Relaxed structures: HfSn2SSe5

In HfSn2SSe5, every Sn atom was replaced by Ti, V or Zr. Each began in the structure of HfSn2SSe5, and the atoms and the lattice relaxed within its symmetry.

HfSn2SSe5 (P3m1), relaxed in r2SCAN+D3(BJ):
{"group": "P3m1", "cell": {"a": 3.777, "c": 18.579}, "sites": [["Hf", "1a", 0, 0, 0.0058], ["S", "1b", "1/3", "2/3", 0.0781], ["Se", "1b", "1/3", "2/3", 0.4155], ["Se", "1b", "1/3", "2/3", 0.7538], ["Se", "1c", "2/3", "1/3", 0.2445], ["Se", "1c", "2/3", "1/3", 0.5827], ["Se", "1c", "2/3", "1/3", 0.9213], ["Sn", "1a", 0, 0, 0.33], ["Sn", "1a", 0, 0, 0.6683]]}

HfTi2SSe5 (P3m1), relaxed in r2SCAN+D3(BJ):
{"group": "P3m1", "cell": {"a": 3.593, "c": 18.137}, "sites": [["Hf", "1a", 0, 0, 0.0059], ["S", "1b", "1/3", "2/3", 0.0848], ["Se", "1b", "1/3", "2/3", 0.4162], ["Se", "1b", "1/3", "2/3", 0.747], ["Se", "1c", "2/3", "1/3", 0.251], ["Se", "1c", "2/3", "1/3", 0.5817], ["Se", "1c", "2/3", "1/3", 0.9153], ["Ti", "1a", 0, 0, 0.3337], ["Ti", "1a", 0, 0, 0.6643]]}

HfTi2SSe5 (P3m1), relaxed in rVV10:
{"group": "P3m1", "cell": {"a": 3.635, "c": 18.201}, "sites": [["Hf", "1a", 0, 0, 0.0063], ["S", "1b", "1/3", "2/3", 0.0858], ["Se", "1b", "1/3", "2/3", 0.4172], ["Se", "1b", "1/3", "2/3", 0.7487], ["Se", "1c", "2/3", "1/3", 0.2492], ["Se", "1c", "2/3", "1/3", 0.5807], ["Se", "1c", "2/3", "1/3", 0.9141], ["Ti", "1a", 0, 0, 0.3332], ["Ti", "1a", 0, 0, 0.6647]]}

HfV2SSe5 (P3m1), spin-polarized, relaxed in r2SCAN+D3(BJ):
{"group": "P3m1", "cell": {"a": 3.522, "c": 17.966}, "sites": [["Hf", "1a", 0, 0, 0.0058], ["S", "1b", "1/3", "2/3", 0.0872], ["Se", "1b", "1/3", "2/3", 0.4178], ["Se", "1b", "1/3", "2/3", 0.7451], ["Se", "1c", "2/3", "1/3", 0.2529], ["Se", "1c", "2/3", "1/3", 0.5802], ["Se", "1c", "2/3", "1/3", 0.9128], ["V", "1a", 0, 0, 0.3354], ["V", "1a", 0, 0, 0.6627]]}

HfV2SSe5 (P3m1), spin-polarized, relaxed in rVV10:
{"group": "P3m1", "cell": {"a": 3.568, "c": 18.053}, "sites": [["Hf", "1a", 0, 0, 0.0063], ["S", "1b", "1/3", "2/3", 0.0881], ["Se", "1b", "1/3", "2/3", 0.4181], ["Se", "1b", "1/3", "2/3", 0.7463], ["Se", "1c", "2/3", "1/3", 0.2515], ["Se", "1c", "2/3", "1/3", 0.5798], ["Se", "1c", "2/3", "1/3", 0.9119], ["V", "1a", 0, 0, 0.3348], ["V", "1a", 0, 0, 0.6631]]}

HfZr2SSe5 (P3m1), relaxed in rVV10:
{"group": "P3m1", "cell": {"a": 3.79, "c": 18.392}, "sites": [["Hf", "1a", 0, 0, 0.0065], ["S", "1b", "1/3", "2/3", 0.0809], ["Se", "1b", "1/3", "2/3", 0.4179], ["Se", "1b", "1/3", "2/3", 0.7553], ["Se", "1c", "2/3", "1/3", 0.2427], ["Se", "1c", "2/3", "1/3", 0.58], ["Se", "1c", "2/3", "1/3", 0.9186], ["Zr", "1a", 0, 0, 0.3303], ["Zr", "1a", 0, 0, 0.6677]]}

HfTi2SSe5 (P3m1), held on the lattice of HfSn2SSe5, relaxed in r2SCAN+D3(BJ):
{"group": "P3m1", "cell": {"a": 3.777, "c": 18.577}, "sites": [["Hf", "1a", 0, 0, 0.0058], ["S", "1b", "1/3", "2/3", 0.0784], ["Se", "1b", "1/3", "2/3", 0.4123], ["Se", "1b", "1/3", "2/3", 0.7398], ["Se", "1c", "2/3", "1/3", 0.2585], ["Se", "1c", "2/3", "1/3", 0.586], ["Se", "1c", "2/3", "1/3", 0.921], ["Ti", "1a", 0, 0, 0.3354], ["Ti", "1a", 0, 0, 0.6629]]}

HfTi2SSe5 (P3m1), held on the lattice of HfSn2SSe5, relaxed in rVV10:
{"group": "P3m1", "cell": {"a": 3.854, "c": 18.36}, "sites": [["Hf", "1a", 0, 0, 0.0059], ["S", "1b", "1/3", "2/3", 0.0791], ["Se", "1b", "1/3", "2/3", 0.4139], ["Se", "1b", "1/3", "2/3", 0.7421], ["Se", "1c", "2/3", "1/3", 0.2566], ["Se", "1c", "2/3", "1/3", 0.5849], ["Se", "1c", "2/3", "1/3", 0.9188], ["Ti", "1a", 0, 0, 0.3352], ["Ti", "1a", 0, 0, 0.6636]]}
